Crystal record: Ti3CoIr2Al6 (Cmmm)

This crystal was built from TiCoAl2 (P4/mmm) by replacing 66.7% of the Co by Ir in an ordered pattern.

Method
Structure relaxed by r2SCAN in a DFT program. Relaxed separately: PBEsol and the machine-learned potential PET-OMat-S.

Computing times, on virtual CPUs of a shared AMD EPYC server
Method | k-points | One run
r2SCAN | 8×8×5 | 1.9 min on 1 CPU
PBEsol | 8×8×5 | 64 s on 1 CPU
PET-OMat-S | n/a | under 1 s on 1 CPU
One run is the wall time to compute the 12-atom cell from scratch, at fixed geometry with those k-points, plus any analysis of its bands, orbitals and charges, which differs between methods.

The properties listed below are for a state with no moment on Co. The density of states is a broadened average over interpolated bands, and can be 20% or more from the value at the Fermi level itself.

Structure
The crystal is orthorhombic (Cmmm). Its primitive cell in POSCAR format:
Ti3CoIr2Al6
1.0
2.8796 2.8796 0
-5.7571 2.8774 0
0 0 6.9928
Al Ti Ir Co
6 3 2 1
Direct
0.5035 0.0071 0.282
0.8298 0.6596 0.282
0.1667 0.3333 0.2845
0.5035 0.0071 0.718
0.8298 0.6596 0.718
0.1667 0.3333 0.7155
0.0001 0.0003 0
0.3332 0.6664 0
0.6667 0.3333 0
0.0016 0.0032 0.5
0.3317 0.6634 0.5
0.6667 0.3333 0.5

Stability
At 0 K, r2SCAN finds no imaginary vibration at the zone centre.

Properties
Formation energy (eV/atom): r2SCAN gives −0.644, PBEsol gives −0.600, PET-OMat-S gives −0.605
Volume per atom (Å³): r2SCAN gives 14.49, PBEsol gives 14.34, PET-OMat-S gives 14.76
Bulk modulus (GPa): PBEsol gives 155, PET-OMat-S gives 138
Density of states within 0.4 eV of E_F (states/eV per atom): r2SCAN gives 0.61, PBEsol gives 0.66
Shear modulus (GPa): PBEsol gives 88, PET-OMat-S gives 82
Debye temperature from elasticity (K): PBEsol gives 474, PET-OMat-S gives 460

It has no band gap in r2SCAN.